Relaxed structures: MoSi5C6

In MoSi5C6, one C atom in 18 (site 6 of 6) was replaced by B, N or P. All runs used one cell of 36 atoms, in which the atoms and the lattice relaxed.

MoSi5C6 (Cm), relaxed in r2SCAN:
{"group": "Cm", "cell": {"a": 10.417, "b": 3.064, "c": 8.99, "beta": 115.34}, "sites": [["C", "2a", 0.0019, 0, 0.994], ["C", "2a", 0.0122, 0, 0.5197], ["C", "2a", 0.1508, 0.5, 0.3321], ["C", "2a", 0.1685, 0.5, 0.8323], ["C", "2a", 0.3313, 0, 0.1466], ["C", "2a", 0.3341, 0, 0.6658], ["Mo", "2a", 0.3349, 0.5, 0.3062], ["Si", "2a", 0.0034, 0.5, 0.6336], ["Si", "2a", 0.1654, 0, 0.4612], ["Si", "2a", 0.1664, 0, 0.9522], ["Si", "2a", 0.3332, 0.5, 0.7906], ["Si", "2a", 0.4977, 0, 0.1158]]}

MoSi5C6 (Cm), relaxed in PBEsol:
{"group": "Cm", "cell": {"a": 10.393, "b": 3.066, "c": 8.973, "beta": 115.36}, "sites": [["C", "2a", 0.0014, 0, 0.9947], ["C", "2a", 0.0106, 0, 0.518], ["C", "2a", 0.1533, 0.5, 0.3326], ["C", "2a", 0.1681, 0.5, 0.8325], ["C", "2a", 0.3314, 0, 0.1486], ["C", "2a", 0.3338, 0, 0.6668], ["Mo", "2a", 0.3355, 0.5, 0.3022], ["Si", "2a", 0.0022, 0.5, 0.6325], ["Si", "2a", 0.1649, 0, 0.9518], ["Si", "2a", 0.1663, 0, 0.4618], ["Si", "2a", 0.3327, 0.5, 0.7909], ["Si", "2a", 0.4998, 0, 0.1176]]}

B substituting for C (site 6 of 6) in MoSi5C6 (Cm), 1 in 18, relaxed in r2SCAN:
36
Lattice="5.2275 -4.6148 -0.0053 5.2275 4.6148 -0.0053 -3.8098 0 8.1238" pbc="T T T"
Si 4.783 -3.081 0.924
Si 4.783 3.081 0.924
Si 4.796 0 0.999
C 8.156 -1.477 1.123
C 8.156 1.477 1.123
B 2.816 0 1.394
Mo 2.34 -1.752 2.455
Mo 7.569 0 2.486
Mo 2.34 1.752 2.455
C 5.548 -3.074 2.682
C 5.573 0 2.742
C 5.548 3.074 2.682
Si -0.017 0 3.742
Si 5.2 -1.544 3.754
Si 5.2 1.544 3.754
C 3.369 -1.548 4.196
C -1.841 0 4.224
C 3.369 1.548 4.196
Si 2.851 -3.081 5.142
Si 2.844 0 5.103
Si 2.851 3.081 5.142
C 0.955 -3.071 5.418
C 0.96 0 5.399
C 0.955 3.071 5.418
Si 0.472 -1.53 6.426
Si 5.685 0 6.403
Si 0.472 1.53 6.426
C 3.805 0 6.713
C -1.411 -1.53 6.764
C -1.411 1.53 6.764
Si 3.335 -1.529 7.697
Si -1.934 0 7.749
Si 3.335 1.529 7.697
C 6.661 0 8.04
C 1.466 -1.528 8.079
C 1.466 1.528 8.079

B substituting for C (site 6 of 6) in MoSi5C6 (Cm), 1 in 18, relaxed in PBEsol:
36
Lattice="5.2188 -4.6106 -0.0063 5.2188 4.6106 -0.0063 -3.805 0 8.1107" pbc="T T T"
Si 4.778 -3.078 0.924
Si 4.778 3.078 0.924
Si 4.788 0 0.998
C 8.137 -1.469 1.129
C 8.137 1.469 1.129
B 2.805 0 1.406
Mo 2.339 -1.752 2.453
Mo 7.559 0 2.478
Mo 2.339 1.752 2.453
C 5.549 -3.072 2.674
C 5.573 0 2.733
C 5.549 3.072 2.674
Si 5.199 -1.544 3.746
Si -0.009 0 3.731
Si 5.199 1.544 3.746
C 3.364 -1.546 4.181
C -1.839 0 4.207
C 3.364 1.546 4.181
Si 2.84 -3.078 5.128
Si 2.835 0 5.089
Si 2.84 3.078 5.128
C 0.95 -3.068 5.411
C 0.956 0 5.389
C 0.95 3.068 5.411
Si 0.467 -1.529 6.415
Si 5.671 0 6.392
Si 0.467 1.529 6.415
C 3.795 0 6.701
C -1.411 -1.527 6.752
C -1.411 1.527 6.752
Si 3.322 -1.528 7.684
Si -1.935 0 7.739
Si 3.322 1.528 7.684
C 6.645 0 8.027
C 1.457 -1.525 8.065
C 1.457 1.525 8.065

N substituting for C (site 6 of 6) in MoSi5C6 (Cm), 1 in 18, relaxed in r2SCAN:
36
Lattice="5.1722 -4.6191 -0.0425 5.1722 4.6191 -0.0425 -3.827 0 8.1431" pbc="T T T"
C 0.069 0 0.003
Si 4.706 -3.066 0.947
N 2.978 0 0.945
Si 4.757 0 0.867
Si 4.706 3.066 0.947
C 2.845 -3.032 1.231
C 2.845 3.032 1.231
Mo 7.542 0 2.312
Mo 2.283 -1.223 2.447
Mo 2.283 1.223 2.447
C 5.461 0 2.637
C 5.465 -3.085 2.686
C 5.465 3.085 2.686
Si 5.11 -1.533 3.703
Si 5.11 1.533 3.703
Si -0.04 0 3.761
C 3.291 -1.53 4.184
C -1.903 0 4.213
C 3.291 1.53 4.184
Si 2.762 -3.076 5.088
Si 2.777 0 5.119
Si 2.762 3.076 5.088
C 6.066 -1.534 5.365
C 0.892 0 5.437
C 6.066 1.534 5.365
Si 0.417 -1.546 6.412
Si 5.592 0 6.389
Si 0.417 1.546 6.412
C 3.72 -3.069 6.708
C 3.72 3.069 6.708
C 3.726 0 6.763
Si 3.247 -1.55 7.721
Si -1.914 0 7.674
Si 3.247 1.55 7.721
C 1.383 -1.552 8.061
C 1.383 1.552 8.061

N substituting for C (site 6 of 6) in MoSi5C6 (Cm), 1 in 18, relaxed in PBEsol:
36
Lattice="5.1649 -4.6095 -0.0418 5.1649 4.6095 -0.0418 -3.8205 0 8.1289" pbc="T T T"
C 0.061 0 0.003
Si 4.702 -3.061 0.949
Si 4.751 0 0.872
Si 4.702 3.061 0.949
N 2.966 0 0.961
C 2.833 -3.003 1.245
C 2.833 3.003 1.245
Mo 7.534 0 2.309
Mo 2.291 -1.256 2.43
Mo 2.291 1.256 2.43
C 5.468 0 2.63
C 5.473 -3.078 2.679
C 5.473 3.078 2.679
Si 5.113 -1.527 3.696
Si 5.113 1.527 3.696
Si -0.044 0 3.755
C 3.285 -1.527 4.166
C -1.902 0 4.199
C 3.285 1.527 4.166
Si 2.754 -3.069 5.075
Si 2.774 0 5.114
Si 2.754 3.069 5.075
C 6.055 -1.53 5.358
C 0.893 0 5.422
C 6.055 1.53 5.358
Si 0.414 -1.543 6.4
Si 5.584 0 6.381
Si 0.414 1.543 6.4
C 3.714 -3.063 6.697
C 3.714 3.063 6.697
C 3.722 0 6.757
Si 3.238 -1.549 7.711
Si -1.918 0 7.666
Si 3.238 1.549 7.711
C 1.377 -1.55 8.047
C 1.377 1.55 8.047

P substituting for C (site 6 of 6) in MoSi5C6 (Cm), 1 in 18, relaxed in r2SCAN:
36
Lattice="5.2552 -4.634 -0.025 5.2552 4.634 -0.025 -3.8603 0 8.2228" pbc="T T T"
Si 4.831 -3.101 0.923
Si 4.965 0 0.948
Si 4.831 3.101 0.923
C 8.232 -1.454 1.051
C 8.232 1.454 1.051
P 2.818 0 1.446
Mo 2.31 -2.042 2.529
Mo 2.31 2.042 2.529
Mo 7.552 0 2.577
C 5.542 -3.065 2.707
C 5.542 3.065 2.707
C 5.548 0 2.773
Si 5.16 -1.553 3.788
Si -0.03 0 3.771
Si 5.16 1.553 3.788
C 3.348 -1.559 4.248
C 3.348 1.559 4.248
C -1.856 0 4.313
Si 2.825 0 5.13
Si 2.844 -3.083 5.193
Si 2.844 3.083 5.193
C 0.932 -3.085 5.476
C 0.942 0 5.45
C 0.932 3.085 5.476
Si 5.68 0 6.441
Si 0.462 -1.534 6.479
Si 0.462 1.534 6.479
C 3.792 0 6.747
C -1.427 -1.543 6.829
C -1.427 1.543 6.829
Si 3.344 -1.533 7.742
Si -2.007 0 7.71
Si 3.344 1.533 7.742
C 1.474 -1.548 8.143
C 6.68 0 8.088
C 1.474 1.548 8.143

P substituting for C (site 6 of 6) in MoSi5C6 (Cm), 1 in 18, relaxed in PBEsol:
36
Lattice="5.2456 -4.6291 -0.0267 5.2456 4.6291 -0.0267 -3.8561 0 8.207" pbc="T T T"
Si 4.821 -3.097 0.92
Si 4.963 0 0.943
Si 4.821 3.097 0.92
C 8.21 -1.438 1.058
C 8.21 1.438 1.058
P 2.809 0 1.462
Mo 2.301 -2.035 2.532
Mo 2.301 2.035 2.532
Mo 7.542 0 2.563
C 5.543 -3.063 2.695
C 5.543 3.063 2.695
C 5.545 0 2.761
Si 5.16 -1.551 3.779
Si -0.025 0 3.762
Si 5.16 1.551 3.779
C 3.342 -1.556 4.227
C 3.342 1.556 4.227
C -1.851 0 4.296
Si 2.816 0 5.115
Si 2.83 -3.081 5.176
Si 2.83 3.081 5.176
C 0.938 0 5.436
C 0.927 -3.082 5.465
C 0.927 3.082 5.465
Si 5.664 0 6.428
Si 0.457 -1.532 6.466
Si 0.457 1.532 6.466
C 3.781 0 6.73
C -1.426 -1.542 6.816
C -1.426 1.542 6.816
Si 3.331 -1.531 7.728
Si -2.007 0 7.695
Si 3.331 1.531 7.728
C 1.463 -1.547 8.123
C 6.662 0 8.069
C 1.463 1.547 8.123
